Relaxed structures: Si3N4

The amount of C in Si3N4 was varied, by putting it in place of one N atom (site 2 of 2) in cells of 28 and 14 atoms. In each cell the atoms and the lattice relaxed.

C substituting for N (site 2 of 2) in Si3N4 (P63/m), 6.25% C, spin-polarized, relaxed in PBE (Quantum ESPRESSO):
28
Lattice="0 0 5.8905 7.6971 0.0257 0 -3.8262 6.6426 0" pbc="T T T"
Si 5.254 1.184 0.735
Si 2.241 1.543 0.731
N -1.029 2.205 0.741
N 3.848 2.216 0.715
Si 4.052 3.951 0.701
N 2.453 4.667 0.724
N -1.384 6.454 0.727
N 5.289 0.227 2.209
N 1.4 1.987 2.209
Si -0.198 2.707 2.209
N 0.052 4.434 2.209
C 4.908 4.468 2.209
Si 1.647 5.122 2.209
Si -1.315 5.506 2.209
Si 5.254 1.184 3.683
Si 2.241 1.543 3.687
N -1.029 2.205 3.677
N 3.848 2.216 3.703
Si 4.052 3.951 3.717
N 2.453 4.667 3.693
N -1.384 6.454 3.69
N 5.297 0.23 5.154
N 1.385 1.993 5.154
Si -0.214 2.709 5.154
N -0.002 4.441 5.154
N 4.876 4.479 5.154
Si 1.604 5.13 5.154
Si -1.406 5.483 5.154

C substituting for N (site 2 of 2) in Si3N4 (P63/m), 12.5% C, spin-polarized, relaxed in PBE (Quantum ESPRESSO):
14
Lattice="0 0 2.9647 7.7208 0.0554 0 -3.8126 6.6522 0" pbc="T T T"
Si 5.283 1.21 0.741
Si 2.252 1.553 0.741
N -1.028 2.224 0.741
N 3.862 2.22 0.741
Si 4.053 3.958 0.741
N 2.457 4.69 0.741
N -1.342 6.48 0.741
N 5.332 0.255 2.224
N 1.401 1.997 2.224
Si -0.196 2.726 2.224
N 0.051 4.456 2.224
C 4.916 4.508 2.224
Si 1.647 5.156 2.224
Si -1.331 5.521 2.224
